Computed properties of Sr2HfBiO6 (R3)

Sr2HfBiO6 was built from Ca2HfBiO6 (R3) by replacing Ca by Sr.

VASP relaxed the cell in PBEsol, with PBE PAW potentials (O, Sr_sv, Hf_pv, Bi_d), a 520 eV cutoff, Gaussian smearing of 0.1 eV. A copy was also relaxed with the machine-learned potential SevenNet-l3i5.

Computing times, on virtual CPUs of a shared AMD EPYC server
Method | k-points | One run
PBEsol (VASP) | 7×7×7 | 3.8 min on 2 CPUs
SevenNet-l3i5 | n/a | under 1 s on 1 CPU
One run is the wall time to compute the 10-atom cell from scratch, at fixed geometry with those k-points, plus any analysis of its bands, orbitals and charges, which differs between methods.

A machine-learned potential finds that this structure, once disturbed, distorts and gains at least 16 meV per atom. The density of states is a broadened average over interpolated bands, and can be 20% or more from the value at the Fermi level itself.

Method | Formation energy (eV/atom) | Volume per atom (Å³) | Bulk modulus (GPa) | Density of states at E_F (states/eV per atom)
PBEsol | −2.656 | 14.57 | n/a | 0.29
SevenNet-l3i5 | −2.561 | 15.11 | 123 | n/a

It has no band gap in PBEsol, and the states at the Fermi level are mainly O p and Bi s. The hybrid HSE06 in the program VASP has no result, as it failed a test of convergence.

At 0 K, SevenNet-l3i5 finds it unstable, with imaginary vibration in a supercell of 80 atoms (down to 121i cm⁻¹).

The crystal is trigonal (R3). Its primitive cell in extended XYZ format, in Å:
10
Lattice="-1.7103 2.9623 -4.7916 3.4205 0 -4.7916 -1.7103 -2.9623 -4.7916" pbc="T T T"
O -0.036 2.48 -7.786
O -2.13 -1.271 -7.786
O 2.166 -1.209 -7.786
O 0.365 -1.621 -5.331
O 1.221 1.127 -5.331
O -1.586 0.495 -5.331
Sr 0 0 -0.352
Sr 0 0 -7.497
Hf 0 0 -4.076
Bi 0 0 -11.257